Li2YO6I (R-3)

The starting structure is a calculated one from the Alexandria database (agm004948190).

Structure relaxed by r2SCAN in our DFT code. Also run on that structure: the hybrid HSE06 (VASP) and the hybrid HSE12+SOC (our DFT code). Relaxed separately: PBEsol (our DFT code).

Computing times, on virtual CPUs of a shared AMD EPYC server
Method | k-points | One run
r2SCAN (our DFT code) | 6×6×6 | 31 s on 1 CPU
PBEsol (our DFT code) | 6×6×6 | 20 s on 1 CPU
mBJ (VASP) | 6×6×6 | not given
mBEEF (VASP) | 6×6×6 | not given
HSE06 (VASP) | 3×3×3 | not given
HSE12+SOC (our DFT code) | 3×3×3 | 69 s on 2 CPUs
HSE06+BSE (VASP) | 6×6×6 | not given
One run is the wall time to compute the 10-atom cell from scratch, at fixed geometry with those k-points, plus any analysis of its bands, orbitals and charges, which differs between methods. The time of a method with +BSE in its name includes its semilocal bands and screening, but not the run whose gap it borrows.

The formation energy's elemental references include the I2 molecule. HSE12 is a refit of the screened hybrid HSE06, with more exact exchange.

Band gap (eV): r2SCAN gives 3.71, HSE06 gives 4.86, PBEsol gives 2.89, HSE12+SOC gives 5.51
Formation energy (eV/atom): r2SCAN gives −1.939, PBEsol gives −1.861
Volume per atom (Å³): r2SCAN gives 11.55, PBEsol gives 11.54
Mean static permittivity: r2SCAN gives 12.9, PBEsol gives 14.1
Bulk modulus (GPa): PBEsol gives 111
Harmonic-mean electron mass (m_e): r2SCAN gives 0.994, PBEsol gives 1.021
Long-wavelength refractive index: r2SCAN gives 1.84, PBEsol gives 1.93
Shear modulus (GPa): PBEsol gives 65
Debye temperature from elasticity (K): PBEsol gives 544

In r2SCAN the gap is indirect; the valence edge is mainly O p; the conduction edge is mainly O p, I s and Y d. Excitons were added by the Bethe-Salpeter equation (HSE06+BSE, in VASP), on PBEsol bands moved rigidly to the gap of HSE06. In tests, such excitons' binding energies lay up to 35% above those of published calculations. The ions are held still. In a polar crystal their screening weakens the real binding, at times severalfold if it is well under 1 eV. The equation's k-mesh and limited bands can put its refractive index 5% off, or 10% near the absorption edge. HSE06's gap is often 1 to 3 eV too narrow in a wide-gap crystal, and about 1 eV in a thin film, which puts the excitons too low by as much, and an index up to 15% too high. In HSE06+BSE, the lowest direct exciton's binding energy is 1.60 eV, the lowest bright exciton's energy is 4.18 eV and the mean refractive index at 589 nm is 1.96. The binding energy counts from the smallest direct gap, and that exciton is dark or weak.

At 0 K, r2SCAN finds no imaginary vibration at the zone centre.

The crystal is trigonal (R-3). Its primitive cell in extended XYZ format, in Å:
10
Lattice="2.5687 1.4831 5.0537 -2.5687 1.4831 5.0537 0 -2.9661 5.0537" pbc="T T T"
Li 0 0 12.14
Li 0 0 3.021
O -0.691 -1.383 6.518
O 0.691 1.383 8.643
O -0.852 1.29 6.518
O 0.852 -1.29 8.643
O 1.543 0.093 6.518
O -1.543 -0.093 8.643
Y 0 0 0
I 0 0 7.581

Li has 6 O at 1.96 to 2.33 Å; Y has 6 O at 2.26 Å; I has 6 O at 1.88 Å.